Hexagonal NbAuIn from first principles

NbAuIn was modelled from NbAuAl (P63/mmc) by replacing Al by In.

The geometry is from r2SCAN (our DFT code, 500 eV cutoff) under symmetry constraints. Single-point runs followed with RPA@r2SCAN (VASP). Values from the hybrid HSE06 (our DFT code) and PBEsol (our DFT code) follow a separate relaxation.

Computing times, on virtual CPUs of a shared AMD EPYC server
Method | k-points | One run
r2SCAN (our DFT code) | 11×11×7 | 50 s on 1 CPU
r2SCAN (VASP) | 11×11×7 | not given
PBEsol (our DFT code) | 11×11×7 | 25 s on 1 CPU
MS1 (VASP) | 11×11×7 | not given
SCAN (VASP) | 11×11×7 | not given
HSE06 (our DFT code) | 9×9×6 | 35 s on 8 CPUs
HISS (our DFT code) | 9×9×6 | 40 s on 8 CPUs
RPA@r2SCAN (VASP) | n/a | not given
PBEsol+DMFT (w2dynamics) | 12×12×8 | not given
One run is the wall time to compute the 6-atom cell from scratch, at fixed geometry with those k-points, plus any analysis of its bands, orbitals and charges, which differs between methods. The RPA's time for a cell covers about twenty starts of its program, on the primitive cell and several k-meshes, which count as one run. DMFT's k-points and times are for primitive cells, which can have fewer atoms, and one run covers its bands and all the iterations of its loop.

The RPA's numerical error is about 5 meV per atom in a crystal with a clear gap and 15 in one without, or at times three times that, so it doesn't resolve smaller differences. HSE06 tends to make a metal's bands too wide and its moments too large, so a GGA is often nearer to measurement. The density of states is a broadened average over interpolated bands, and can be 20% or more from the value at the Fermi level itself.

The crystal is hexagonal, P63/mmc (No. 194), with a = 4.665 Å, c = 5.972 Å. Its sites are In 2d (2/3, 1/3, 1/4); Nb 2a (0, 0, 0); Au 2c (1/3, 2/3, 1/4).

Property | r2SCAN | HSE06 | PBEsol | RPA@r2SCAN
Formation energy (eV/atom) | −0.048 | −0.028 | −0.033 | −0.065
Volume per atom (Å³) | 18.76 | 18.66 | 18.34 | n/a
Bulk modulus (GPa) | 151 | 153 | 156 | n/a
Density of states at E_F (states/eV per atom) | 0.86 | 0.62 | 0.98 | n/a
Shear modulus (GPa) | 44 | 55 | 50 | n/a
Debye temperature from elasticity (K) | 243 | 269 | 256 | n/a
Highest phonon at Γ (cm⁻¹) | n/a | n/a | 193 | n/a

It has no band gap in r2SCAN, and the states at the Fermi level are mainly Nb d. It has none in HSE06 or HISS either. Dynamical mean-field theory (PBEsol+DMFT in w2dynamics; U = 3 eV and J = 0.48 eV on Nb d) describes the paramagnet at 600 K. Such results depend on U and J. The paramagnet is a Fermi liquid. It has a mass enhancement of 1.3 and no large unscreened d moment.

At 0 K, PBEsol finds no imaginary vibration at the zone centre.